Orthorhombic ZrTiPd4 from first principles

ZrTiPd4 was built from TiNi2 (I4/mmm) by replacing 50% of the Ti by Zr in an ordered pattern, then replacing Ni by Pd.

The geometry is from r2SCAN (VASP, 450 eV cutoff) under symmetry constraints. Values from PBEsol (VASP) and the machine-learned potential MACE-MPA-0 follow a separate relaxation.

Computing times, on virtual CPUs of a shared AMD EPYC server
Method | k-points | One run
r2SCAN (VASP) | 10×10×9 | not given
r2SCAN (GPAW) | 10×10×9 | 7.7 min on 8 CPUs
PBEsol (VASP) | 10×10×9 | not given
TM (VASP) | 10×10×9 | not given
MACE-MPA-0 | n/a | under 1 s on 1 CPU
One run is the wall time to compute the 6-atom cell from scratch, at fixed geometry with those k-points, plus any analysis of its bands, orbitals and charges, which differs between methods.

The density of states is a broadened average over interpolated bands, and can be 20% or more from the value at the Fermi level itself.

data_ZrTiPd4
_symmetry_space_group_name_H-M 'Cmmm'
_symmetry_Int_Tables_number 65
_cell_length_a 4.752
_cell_length_b 8.662
_cell_length_c 4.741
_cell_angle_alpha 90
_cell_angle_beta 90
_cell_angle_gamma 90
loop_
_atom_site_label
_atom_site_fract_x
_atom_site_fract_y
_atom_site_fract_z
Zr1 0 0 0
Ti1 0 0.5 0.5
Pd1 0 0.341 0
Pd2 0 0.1623 0.5

Formation energy (eV/atom): r2SCAN gives −0.712, PBEsol gives −0.685, MACE-MPA-0 gives −0.682
Volume per atom (Å³): r2SCAN gives 16.26, PBEsol gives 15.85, MACE-MPA-0 gives 16.71
Bulk modulus (GPa): MACE-MPA-0 gives 146
Density of states within 0.4 eV of E_F (states/eV per atom): r2SCAN gives 0.58, PBEsol gives 0.62

It has no band gap in r2SCAN. The force field EAM has no result, as it relaxes the crystal to another structure.

At 0 K, MACE-MPA-0 finds it unstable, with imaginary vibration at the zone centre (down to 29i cm⁻¹).